Relaxed structures: Fe3Ga

Films of Fe3Ga with (311) faces were cut to different thicknesses. Each has the bulk's composition, and bare surfaces. The in-plane lattice was held at the bulk's, and all atoms relaxed.

The (311) surface of Fe3Ga (Pm-3m), 4.3 Å film, spin-polarized, relaxed in r2SCAN:
16
Lattice="8.9183 0 0 -1.4864 4.9298 0 0 0 16.2547" pbc="T T F"
Ga 0.959 2.978 6.23
Fe 1.918 0.578 6.464
Ga 4.257 1.283 6.778
Fe 3.356 3.701 6.963
Fe 6.648 0.619 7.182
Fe 5.883 3.159 7.182
Fe -0.037 1.328 7.882
Fe -0.783 3.803 7.882
Fe 2.27 2.023 8.373
Fe 1.523 4.499 8.373
Fe 5.243 0.277 9.072
Fe 4.522 2.667 9.072
Fe 7.049 2.125 9.292
Ga 6.148 4.543 9.477
Fe 1.055 0.318 9.79
Ga 0.527 2.848 10.025

The (311) surface of Fe3Ga (Pm-3m), 4.3 Å film, spin-polarized, relaxed in PBEsol:
16
Lattice="8.8136 0 0 -1.4689 4.8719 0 0 0 16.2547" pbc="T T F"
Ga 0.978 2.952 6.346
Fe 1.853 0.559 6.613
Ga 4.201 1.267 6.804
Fe 3.332 3.662 7.011
Fe 6.563 0.59 7.196
Fe 5.795 3.136 7.196
Fe -0.098 1.312 7.854
Fe -0.825 3.725 7.854
Fe 2.294 2.033 8.401
Fe 1.567 4.446 8.401
Fe 5.189 0.296 9.058
Fe 4.487 2.622 9.058
Fe 6.95 2.096 9.244
Ga 6.082 4.491 9.451
Fe 1.085 0.327 9.641
Ga 0.491 2.805 9.909

The (311) surface of Fe3Ga (Pm-3m), 5.4 Å film, spin-polarized, relaxed in r2SCAN:
20
Lattice="8.9183 0 0 -1.4864 4.9298 0 0 0 17.3396" pbc="T T F"
Ga 1.288 3.077 6.424
Fe 6.723 0.679 6.596
Fe 5.978 3.15 6.596
Fe 2.13 0.642 6.666
Ga 4.431 1.336 7.392
Fe 3.571 3.766 7.401
Fe -0.017 1.338 7.679
Fe -0.761 3.805 7.679
Fe 2.23 2.017 8.67
Fe 6.689 2.017 8.67
Fe 1.486 4.482 8.67
Ga 5.946 4.482 8.67
Fe 5.22 0.228 9.66
Fe 4.477 2.695 9.66
Fe 0.888 0.268 9.939
Ga 0.028 2.697 9.947
Fe 7.4 0.883 10.744
Fe 2.329 3.391 10.674
Fe 6.655 3.354 10.744
Ga 3.171 0.956 10.916

The (311) surface of Fe3Ga (Pm-3m), 5.4 Å film, spin-polarized, relaxed in PBEsol:
20
Lattice="8.8136 0 0 -1.4689 4.8719 0 0 0 17.3396" pbc="T T F"
Ga 1.326 3.057 6.507
Fe 6.611 0.677 6.631
Fe 5.883 3.09 6.631
Fe 2.039 0.615 6.738
Ga 4.351 1.312 7.441
Fe -0.053 1.328 7.648
Fe -0.779 3.736 7.648
Fe 3.588 3.739 7.551
Fe 2.203 1.993 8.67
Fe 6.61 1.993 8.67
Fe 1.469 4.429 8.67
Ga 5.876 4.429 8.67
Fe 5.186 0.25 9.692
Fe 4.46 2.658 9.692
Fe 0.819 0.247 9.788
Ga 0.056 2.674 9.898
Fe 2.368 3.371 10.602
Fe 7.337 0.896 10.709
Fe 6.609 3.309 10.709
Ga 3.081 0.929 10.832

The (311) surface of Fe3Ga (Pm-3m), 6.5 Å film, spin-polarized, relaxed in r2SCAN:
24
Lattice="8.9183 0 0 -1.4864 4.9298 0 0 0 18.4245" pbc="T T F"
Ga 1.324 3.088 6.433
Fe 6.69 0.636 6.601
Fe 5.926 3.168 6.601
Fe 2.16 0.651 6.687
Ga 4.429 1.335 7.441
Fe 3.576 3.767 7.48
Fe -0.053 1.321 7.574
Fe -0.8 3.799 7.574
Fe 2.248 2.018 8.714
Fe 6.664 2.009 8.661
Fe 1.502 4.491 8.714
Ga 5.933 4.478 8.726
Fe 5.184 0.223 9.711
Ga 0.013 2.693 9.699
Fe 4.443 2.68 9.711
Fe 0.768 0.232 9.764
Fe 7.485 0.919 10.851
Fe 2.37 3.404 10.944
Fe 6.746 3.371 10.851
Ga 3.003 0.905 10.983
Fe 5.272 1.59 11.737
Fe 0.742 1.604 11.823
Fe 0.019 4.003 11.823
Ga 4.621 4.082 11.991

The (311) surface of Fe3Ga (Pm-3m), 6.5 Å film, spin-polarized, relaxed in PBEsol:
24
Lattice="8.8136 0 0 -1.4689 4.8719 0 0 0 18.4245" pbc="T T F"
Ga 1.323 3.056 6.535
Fe 6.597 0.628 6.666
Fe 5.845 3.124 6.666
Fe 2.081 0.627 6.767
Ga 4.357 1.314 7.479
Fe -0.09 1.3 7.578
Fe -0.825 3.739 7.578
Fe 3.571 3.734 7.565
Fe 2.217 1.999 8.706
Fe 6.567 1.98 8.71
Fe 1.484 4.432 8.706
Ga 5.866 4.426 8.758
Fe 0.778 0.234 9.715
Fe 5.128 0.215 9.718
Ga 0.01 2.66 9.667
Fe 4.392 2.655 9.718
Fe 7.434 0.914 10.846
Fe 6.701 3.347 10.846
Ga 2.988 0.901 10.946
Fe 2.305 3.352 10.86
Fe 5.264 1.587 11.658
Fe 0.748 1.587 11.758
Fe 0.031 3.963 11.758
Ga 4.553 4.03 11.89
